ScTi4Rh5 (P4/mmm)

The starting structure is a calculated one from the Alexandria database (agm003638607).

Method
Structure relaxed by r2SCAN in our DFT code. Also run on that structure: the hybrid HSE06 (our DFT code). Relaxed separately: PBEsol (our DFT code) and the machine-learned potential PET-MAD-S 1.6.

Computing times, on virtual CPUs of a shared AMD EPYC server
Method | k-points | One run
r2SCAN (our DFT code) | 10×10×2 | 47 s on 1 CPU
r2SCAN (VASP) | 10×10×2 | not given
PBEsol (our DFT code) | 10×10×2 | 47 s on 1 CPU
r2SCAN+SOC (our DFT code) | 10×10×2 | 68 s on 2 CPUs
HSE06 (our DFT code) | 10×10×2 | 38 s on 6 CPUs
HSE12s (our DFT code) | 10×10×2 | 45 s on 6 CPUs
PET-MAD-S 1.6 | n/a | under 1 s on 1 CPU
One run is the wall time to compute the 10-atom cell from scratch, at fixed geometry with those k-points, plus any analysis of its bands, orbitals and charges, which differs between methods.

HSE06 tends to make a metal's bands too wide and its moments too large, so a GGA is often nearer to measurement. The density of states is a broadened average over interpolated bands, and can be 20% or more from the value at the Fermi level itself.

Structure
data_ScTi4Rh5
_symmetry_space_group_name_H-M 'P4/mmm'
_symmetry_Int_Tables_number 123
_cell_length_a 2.999
_cell_length_b 2.999
_cell_length_c 16.815
_cell_angle_alpha 90
_cell_angle_beta 90
_cell_angle_gamma 90
loop_
_atom_site_label
_atom_site_fract_x
_atom_site_fract_y
_atom_site_fract_z
Sc1 0 0 0
Ti1 0 0 0.2042
Ti2 0 0 0.4014
Rh1 0.5 0.5 0.5
Rh2 0.5 0.5 0.1131
Rh3 0.5 0.5 0.3032

Stability
At 0 K, PBEsol finds no imaginary vibration at the zone centre.

Properties
Property | r2SCAN | HSE06 | PBEsol | PET-MAD-S 1.6
Formation energy (eV/atom) | −0.850 | n/a | −0.790 | −0.862
Volume per atom (Å³) | 15.13 | n/a | 14.81 | 15.22
Bulk modulus (GPa) | n/a | n/a | 191 | 155
Density of states at E_F (states/eV per atom) | 0.99 | 0.68 | 1.03 | n/a
Shear modulus (GPa) | n/a | n/a | 56 | 42
Debye temperature from elasticity (K) | n/a | n/a | 351 | 306
Highest phonon at Γ (cm⁻¹) | n/a | n/a | 294 | 275

It has no band gap in r2SCAN, and the states at the Fermi level are mainly Ti d and Rh d. It has none in HSE06 or HSE12s either.